Monoclinic K2B4MnO9 from first principles

The starting structure is that of Cs2B4GeO9 (C2), with Ge replaced by Mn, and Cs replaced by K.

VASP relaxed the atoms and the lattice in PBE+U, with PBE PAW potentials (B, O, K_sv, Mn_pv), a 520 eV cutoff, Gaussian smearing of 0.05 eV, U = 3.9 eV on Mn d and 4×4×5 k-points along the computed cell's own vectors. r2SCAN was run once at that geometry, with no U, from the same starting spins. The spins are collinear and spin–orbit coupling is left out, so no moment has an orbital part. An atom's moment is the part within a sphere round it, so the atoms' moments needn't add up to the cell's. In a test, such moments on V to Ni lay typically 0.2 to 0.4 μB from measured ordered moments.

Computing times, on virtual CPUs of a shared Intel Xeon server
Method | k-points | Work | Runs | Total CPU time
PBE+U (VASP) | 4×4×5 | 1 cell of 16 atoms, relaxed | 14 | 98 min
r2SCAN (VASP) | 4×4×5 | 1 cell of 16 atoms, fixed geometry | 1 | 22 min
A total includes any relaxation, mostly from another method's geometry, and further runs for band edges, spin states, other properties or references, whose cells and meshes can differ.

The PBE+U formation energy is against the pure elements, each relaxed by the same method but with no U on Mn. It includes the fitted corrections of Wang et al. (2021) that the Materials Project uses: −0.687 eV for each O and −1.668 eV for each Mn. In a test on known compounds, such values lay typically 0.05 eV per atom from measured enthalpies, and over 0.18 in one case of ten. It doesn't show whether the crystal is stable against other compounds.

Property | Method and value
Net spin moment of the 16-atom cell | PBE+U gives 3.00 μB, r2SCAN gives 3.00 μB
Formation energy | PBE+U gives −2.517 eV/atom
Volume | PBE+U gives 13.48 Å³ per atom

In PBE+U the state given has parallel spins, and a gap at the computed k-points. Its spins started with sizes of 5 μB on Mn. The crystal was relaxed from a start with parallel spins. No other order was tried, so the true one is left open. The relaxation kept the symmetry of the atoms and their starting spins. Any distortions of under 0.02 Å were then averaged out.

The crystal is monoclinic (C2). Its 16-atom cell in JSON:
{"lattice_angstrom": [[4.3183, -4.775, 0.1523], [4.3183, 4.775, 0.1523], [-4.025, 0.0, 5.0896]], "species": ["B", "B", "B", "B", "O", "O", "O", "O", "O", "O", "O", "O", "O", "K", "K", "Mn"], "fractional": [[0.2379, 0.345, 0.2002], [0.655, 0.7621, 0.7998], [0.491, 0.317, 0.5754], [0.683, 0.509, 0.4246], [0.4381, 0.4733, 0.2234], [0.5267, 0.5619, 0.7766], [0.2491, 0.2371, 0.3487], [0.7629, 0.7509, 0.6513], [0.0244, 0.3247, 0.0089], [0.6753, 0.9756, 0.9911], [0.4887, 0.1535, 0.6815], [0.8465, 0.5113, 0.3185], [0.6748, 0.3252, 0.5], [0.2543, 0.7457, 0.0], [0.9577, 0.0423, 0.5], [0.7328, 0.2672, 0.0]]}

Spin moments in μB, in the same order of atoms:
PBE+U: 0.01 0.01 0.01 0.01 −0.01 −0.01 −0.01 −0.01 −0.04 −0.04 −0.08 −0.08 −0.01 0.00 0.00 3.17
r2SCAN: 0.01 0.01 0.01 0.01 0.00 0.00 0.00 0.00 0.00 0.00 −0.01 −0.01 0.00 0.00 0.00 2.88